Relaxed structures: GeSi2O6

A uniaxial stress strained GeSi2O6 along [001]. Positive strain is tensile. Indices refer to the conventional cell of the ordered crystal (C2). On the hexagonal axes of the simpler crystal in which Si and Ge aren't told apart, [001] is of the type <0001>. The atoms and the rest of the lattice relaxed, so that the only stress is the imposed one.

GeSi2O6 (C2), -1.2% uniaxial strain along [001], relaxed in PBEsol (Quantum ESPRESSO):
{"group": "C2", "cell": {"a": 8.694, "b": 4.929, "c": 5.439, "beta": 90.64}, "sites": [["Ge", "2b", 0, 0.5366, 0.5], ["O", "4c", 0.0628, 0.3311, 0.2603], ["O", "4c", 0.1468, 0.7462, 0.6093], ["O", "4c", 0.2119, 0.9236, 0.0601], ["Si", "4c", 0.2297, 0.2309, 0.1633]]}

GeSi2O6 (C2), +1.2% uniaxial strain along [001], relaxed in PBEsol (Quantum ESPRESSO):
{"group": "C2", "cell": {"a": 8.628, "b": 4.917, "c": 5.571, "beta": 90.64}, "sites": [["Ge", "2b", 0, 0.5331, 0.5], ["O", "4c", 0.063, 0.3309, 0.2628], ["O", "4c", 0.1462, 0.7429, 0.6132], ["O", "4c", 0.2113, 0.9275, 0.0545], ["Si", "4c", 0.2305, 0.2322, 0.1627]]}

GeSi2O6 (C2), +2.4% uniaxial strain along [001], relaxed in PBEsol (Quantum ESPRESSO):
{"group": "C2", "cell": {"a": 8.601, "b": 4.912, "c": 5.637, "beta": 90.64}, "sites": [["Ge", "2b", 0, 0.5312, 0.5], ["O", "4c", 0.0634, 0.3305, 0.2643], ["O", "4c", 0.1457, 0.7411, 0.6155], ["O", "4c", 0.211, 0.9298, 0.0517], ["Si", "4c", 0.231, 0.2329, 0.1625]]}

GeSi2O6 (C2), +2.4% uniaxial strain along [001], other dimensions held, relaxed in PBEsol (Quantum ESPRESSO):
{"group": "C2", "cell": {"a": 8.659, "b": 4.922, "c": 5.637, "beta": 90.65}, "sites": [["Ge", "2b", 0, 0.5304, 0.5], ["O", "4c", 0.0655, 0.3298, 0.2662], ["O", "4c", 0.1442, 0.74, 0.617], ["O", "4c", 0.2118, 0.9315, 0.0509], ["Si", "4c", 0.2318, 0.2335, 0.1628]]}
